Computed properties of Ba2CoAuN (P4/mmm)

The starting structure is a calculated one from the Alexandria database (agm001611308).

Our DFT code relaxed the cell in r2SCAN, with our DFT code's soft PAW datasets, plane waves to 500 eV, Gaussian smearing of 0.1 eV. A copy was also relaxed with the hybrid HSE06 (our DFT code), PBEsol (our DFT code) and the machine-learned potential PET-OMat-S.

Computing times, on virtual CPUs of a shared Intel Xeon server
Method | k-points | One run
r2SCAN (our DFT code) | 7×7×11 | 2.2 min on 1 CPU
PBEsol (our DFT code) | 7×7×11 | 65 s on 1 CPU
r2SCAN+rVV10 (our DFT code) | 7×7×11 | 79 s on 1 CPU
HSE06 (our DFT code) | 6×6×9 | 2 min on 4 CPUs
PET-OMat-S | n/a | under 1 s on 1 CPU
PBEsol+DMFT (w2dynamics) | 12×8×8 | not given
One run is the wall time to compute the 5-atom cell from scratch, at fixed geometry with those k-points, plus any analysis of its bands, orbitals and charges, which differs between methods. DMFT's k-points and times are for primitive cells, which can have fewer atoms, and one run covers its bands and all the iterations of its loop.

The properties listed below are for a state with no moment on Co. HSE06 tends to make a metal's bands too wide and its moments too large, so a GGA is often nearer to measurement. The density of states is a broadened average over interpolated bands, and can be 20% or more from the value at the Fermi level itself.

The crystal is tetragonal (P4/mmm). Its primitive cell in extended XYZ format, in Å:
5
Lattice="5.7542 0 0 0 5.7542 0 0 0 3.5319" pbc="T T T"
N 0 0 1.766
Co 0 0 0
Ba 0 2.877 1.766
Ba 2.877 0 1.766
Au 2.877 2.877 0

At 0 K, r2SCAN finds no imaginary vibration at the zone centre.

Formation energy (eV/atom): r2SCAN gives −0.575, HSE06 gives −0.358, PBEsol gives −0.576, PET-OMat-S gives −0.533
Volume per atom (Å³): r2SCAN gives 23.39, HSE06 gives 23.31, PBEsol gives 22.48, PET-OMat-S gives 24.13
Bulk modulus (GPa): HSE06 gives 65, PBEsol gives 69, PET-OMat-S gives 62
Density of states at E_F (states/eV per atom): r2SCAN gives 0.45, HSE06 gives 0.39, PBEsol gives 0.45
Shear modulus (GPa): HSE06 gives 31, PBEsol gives 32, PET-OMat-S gives 27
Debye temperature from elasticity (K): HSE06 gives 234, PBEsol gives 235, PET-OMat-S gives 219
Highest phonon at Γ (cm⁻¹): r2SCAN gives 765, HSE06 gives 756, PBEsol gives 806, PET-OMat-S gives 719

It has no band gap in r2SCAN. It has none in HSE06 either. Local-orbital LDA in the program SIESTA disagrees on the formation energy, giving −0.749 eV/atom. Dynamical mean-field theory (PBEsol+DMFT in w2dynamics; U = 8.1 eV and J = 0.88 eV on Co d; a static U of 6 eV on N p) describes the paramagnet at 600 K. Such results depend on U and J, and some true Mott insulators stay metals. The paramagnet is a metal whose quasiparticles are damped, so its mass enhancement is rough. It has a mass enhancement of 3.1 and unscreened d moments of up to 1.2 μB.